Relaxed structures: HfSn2S4Se2

Biaxial strain was applied to HfSn2S4Se2 in the (001) plane. Positive strain is tensile. Indices refer to the conventional cell of the ordered crystal (Cm). The atoms and the rest of the lattice relaxed, so that the only stress is the imposed one.

HfSn2S4Se2 (Cm), -2.4% biaxial strain in the (001) plane, relaxed in r2SCAN+D3(BJ):
{"group": "Cm", "cell": {"a": 18.87, "b": 3.609, "c": 6.16, "beta": 90.51}, "sites": [["Hf", "2a", 0.0013, 0, 0.9715], ["S", "2a", 0.1135, 0, 0.7536], ["S", "2a", 0.2217, 0, 0.2424], ["S", "2a", 0.2772, 0.5, 0.7629], ["S", "2a", 0.4436, 0, 0.7502], ["Se", "2a", 0.0531, 0.5, 0.2529], ["Se", "2a", 0.3915, 0.5, 0.2569], ["Sn", "2a", 0.1664, 0.5, 0.0046], ["Sn", "2a", 0.3317, 0, 0.005]]}

HfSn2S4Se2 (Cm), -2.4% biaxial strain in the (001) plane, relaxed in rVV10:
{"group": "Cm", "cell": {"a": 19.282, "b": 3.678, "c": 6.108, "beta": 90.74}, "sites": [["Hf", "2a", 0.0019, 0, 0.9583], ["S", "2a", 0.1136, 0, 0.7476], ["S", "2a", 0.222, 0, 0.2554], ["S", "2a", 0.2764, 0.5, 0.7601], ["S", "2a", 0.4439, 0, 0.7409], ["Se", "2a", 0.0514, 0.5, 0.2549], ["Se", "2a", 0.3941, 0.5, 0.261], ["Sn", "2a", 0.1658, 0.5, 0.0113], ["Sn", "2a", 0.3309, 0, 0.0105]]}

HfSn2S4Se2 (Cm), -2.4% biaxial strain in the (001) plane, relaxed in HSE06+D3(BJ):
{"group": "Cm", "cell": {"a": 18.669, "b": 3.57, "c": 5.934, "beta": 90.57}, "sites": [["Hf", "2a", 0.0012, 0, 0.9742], ["S", "2a", 0.1137, 0, 0.7454], ["S", "2a", 0.222, 0, 0.2494], ["S", "2a", 0.277, 0.5, 0.7532], ["S", "2a", 0.4437, 0, 0.7402], ["Se", "2a", 0.0534, 0.5, 0.2654], ["Se", "2a", 0.3908, 0.5, 0.2656], ["Sn", "2a", 0.1664, 0.5, 0.0045], ["Sn", "2a", 0.3319, 0, 0.0021]]}

HfSn2S4Se2 (Cm), -1.2% biaxial strain in the (001) plane, relaxed in r2SCAN+D3(BJ):
{"group": "Cm", "cell": {"a": 19.102, "b": 3.654, "c": 6.115, "beta": 90.59}, "sites": [["Hf", "2a", 0.0014, 0, 0.9692], ["S", "2a", 0.1135, 0, 0.755], ["S", "2a", 0.2217, 0, 0.2427], ["S", "2a", 0.277, 0.5, 0.7641], ["S", "2a", 0.4435, 0, 0.7512], ["Se", "2a", 0.0531, 0.5, 0.2512], ["Se", "2a", 0.3918, 0.5, 0.2553], ["Sn", "2a", 0.1664, 0.5, 0.0056], ["Sn", "2a", 0.3314, 0, 0.0058]]}

HfSn2S4Se2 (Cm), -1.2% biaxial strain in the (001) plane, relaxed in rVV10:
{"group": "Cm", "cell": {"a": 19.519, "b": 3.724, "c": 6.052, "beta": 90.85}, "sites": [["Hf", "2a", 0.002, 0, 0.9562], ["S", "2a", 0.1135, 0, 0.7485], ["S", "2a", 0.222, 0, 0.2562], ["S", "2a", 0.2761, 0.5, 0.7604], ["S", "2a", 0.4442, 0, 0.7414], ["Se", "2a", 0.0516, 0.5, 0.254], ["Se", "2a", 0.3943, 0.5, 0.2598], ["Sn", "2a", 0.1657, 0.5, 0.0123], ["Sn", "2a", 0.3305, 0, 0.0113]]}

HfSn2S4Se2 (Cm), -1.2% biaxial strain in the (001) plane, relaxed in HSE06+D3(BJ):
{"group": "Cm", "cell": {"a": 18.899, "b": 3.614, "c": 5.893, "beta": 90.65}, "sites": [["Hf", "2a", 0.0013, 0, 0.9717], ["S", "2a", 0.1138, 0, 0.7468], ["S", "2a", 0.222, 0, 0.2495], ["S", "2a", 0.2768, 0.5, 0.7548], ["S", "2a", 0.4435, 0, 0.7413], ["Se", "2a", 0.0535, 0.5, 0.2633], ["Se", "2a", 0.3911, 0.5, 0.2639], ["Sn", "2a", 0.1665, 0.5, 0.0055], ["Sn", "2a", 0.3316, 0, 0.0032]]}

HfSn2S4Se2 (Cm), +1.2% biaxial strain in the (001) plane, relaxed in r2SCAN+D3(BJ):
{"group": "Cm", "cell": {"a": 19.566, "b": 3.742, "c": 6.017, "beta": 90.73}, "sites": [["Hf", "2a", 0.0017, 0, 0.9652], ["S", "2a", 0.1135, 0, 0.7572], ["S", "2a", 0.2218, 0, 0.2429], ["S", "2a", 0.2766, 0.5, 0.7658], ["S", "2a", 0.4437, 0, 0.7536], ["Se", "2a", 0.0534, 0.5, 0.2482], ["Se", "2a", 0.3921, 0.5, 0.2527], ["Sn", "2a", 0.1665, 0.5, 0.0071], ["Sn", "2a", 0.3308, 0, 0.0072]]}

HfSn2S4Se2 (Cm), +1.2% biaxial strain in the (001) plane, relaxed in rVV10:
{"group": "Cm", "cell": {"a": 19.993, "b": 3.814, "c": 5.928, "beta": 91.09}, "sites": [["Hf", "2a", 0.0023, 0, 0.9524], ["S", "2a", 0.1132, 0, 0.7495], ["S", "2a", 0.222, 0, 0.2579], ["S", "2a", 0.2756, 0.5, 0.7603], ["S", "2a", 0.4453, 0, 0.7424], ["Se", "2a", 0.0521, 0.5, 0.2531], ["Se", "2a", 0.3946, 0.5, 0.2578], ["Sn", "2a", 0.1655, 0.5, 0.0133], ["Sn", "2a", 0.3294, 0, 0.0133]]}

HfSn2S4Se2 (Cm), +1.2% biaxial strain in the (001) plane, relaxed in HSE06+D3(BJ):
{"group": "Cm", "cell": {"a": 19.358, "b": 3.702, "c": 5.798, "beta": 90.72}, "sites": [["Hf", "2a", 0.0016, 0, 0.9672], ["S", "2a", 0.114, 0, 0.7492], ["S", "2a", 0.2219, 0, 0.2498], ["S", "2a", 0.2766, 0.5, 0.7571], ["S", "2a", 0.4434, 0, 0.7437], ["Se", "2a", 0.0537, 0.5, 0.2596], ["Se", "2a", 0.3914, 0.5, 0.2611], ["Sn", "2a", 0.1666, 0.5, 0.0069], ["Sn", "2a", 0.3309, 0, 0.0053]]}

HfSn2S4Se2 (Cm), +2.4% biaxial strain in the (001) plane, relaxed in r2SCAN+D3(BJ):
{"group": "Cm", "cell": {"a": 19.798, "b": 3.787, "c": 5.963, "beta": 90.76}, "sites": [["Hf", "2a", 0.0019, 0, 0.9634], ["S", "2a", 0.1135, 0, 0.7581], ["S", "2a", 0.2217, 0, 0.2431], ["S", "2a", 0.2764, 0.5, 0.7663], ["S", "2a", 0.444, 0, 0.7548], ["Se", "2a", 0.0536, 0.5, 0.2471], ["Se", "2a", 0.3921, 0.5, 0.2516], ["Sn", "2a", 0.1664, 0.5, 0.0076], ["Sn", "2a", 0.3304, 0, 0.0081]]}

HfSn2S4Se2 (Cm), +2.4% biaxial strain in the (001) plane, relaxed in rVV10:
{"group": "Cm", "cell": {"a": 20.23, "b": 3.859, "c": 5.86, "beta": 91.23}, "sites": [["Hf", "2a", 0.0025, 0, 0.9504], ["S", "2a", 0.113, 0, 0.7497], ["S", "2a", 0.222, 0, 0.2591], ["S", "2a", 0.2752, 0.5, 0.76], ["S", "2a", 0.4461, 0, 0.7426], ["Se", "2a", 0.0526, 0.5, 0.253], ["Se", "2a", 0.3947, 0.5, 0.2568], ["Sn", "2a", 0.1653, 0.5, 0.0136], ["Sn", "2a", 0.3286, 0, 0.0148]]}

HfSn2S4Se2 (Cm), +2.4% biaxial strain in the (001) plane, relaxed in HSE06+D3(BJ):
{"group": "Cm", "cell": {"a": 19.587, "b": 3.746, "c": 5.747, "beta": 90.75}, "sites": [["Hf", "2a", 0.0017, 0, 0.965], ["S", "2a", 0.1141, 0, 0.7503], ["S", "2a", 0.2218, 0, 0.2499], ["S", "2a", 0.2764, 0.5, 0.758], ["S", "2a", 0.4435, 0, 0.7452], ["Se", "2a", 0.0538, 0.5, 0.2579], ["Se", "2a", 0.3915, 0.5, 0.2599], ["Sn", "2a", 0.1666, 0.5, 0.0074], ["Sn", "2a", 0.3305, 0, 0.0063]]}

HfSn2S4Se2 (Cm), +2.4% biaxial strain in the (001) plane, other dimensions held, relaxed in r2SCAN+D3(BJ):
{"group": "Cm", "cell": {"a": 19.798, "b": 3.787, "c": 6.068, "beta": 90.68}, "sites": [["Hf", "2a", 0.0019, 0, 0.9632], ["S", "2a", 0.1136, 0, 0.7615], ["S", "2a", 0.2215, 0, 0.2392], ["S", "2a", 0.2766, 0.5, 0.7708], ["S", "2a", 0.444, 0, 0.7583], ["Se", "2a", 0.0535, 0.5, 0.2427], ["Se", "2a", 0.3921, 0.5, 0.2481], ["Sn", "2a", 0.1664, 0.5, 0.0073], ["Sn", "2a", 0.3304, 0, 0.0088]]}

HfSn2S4Se2 (Cm), +2.4% biaxial strain in the (001) plane, other dimensions held, relaxed in rVV10:
{"group": "Cm", "cell": {"a": 20.23, "b": 3.859, "c": 5.993, "beta": 90.99}, "sites": [["Hf", "2a", 0.0025, 0, 0.9487], ["S", "2a", 0.1134, 0, 0.7539], ["S", "2a", 0.2216, 0, 0.2548], ["S", "2a", 0.2756, 0.5, 0.7669], ["S", "2a", 0.4464, 0, 0.7459], ["Se", "2a", 0.0521, 0.5, 0.2469], ["Se", "2a", 0.3949, 0.5, 0.2522], ["Sn", "2a", 0.1651, 0.5, 0.0137], ["Sn", "2a", 0.3285, 0, 0.0169]]}

HfSn2S4Se2 (Cm), +2.4% biaxial strain in the (001) plane, other dimensions held, relaxed in HSE06+D3(BJ):
{"group": "Cm", "cell": {"a": 19.588, "b": 3.746, "c": 5.847, "beta": 90.64}, "sites": [["Hf", "2a", 0.0017, 0, 0.9648], ["S", "2a", 0.1142, 0, 0.7533], ["S", "2a", 0.2216, 0, 0.246], ["S", "2a", 0.2767, 0.5, 0.7625], ["S", "2a", 0.4436, 0, 0.7486], ["Se", "2a", 0.0537, 0.5, 0.2537], ["Se", "2a", 0.3915, 0.5, 0.2568], ["Sn", "2a", 0.1665, 0.5, 0.007], ["Sn", "2a", 0.3305, 0, 0.0073]]}
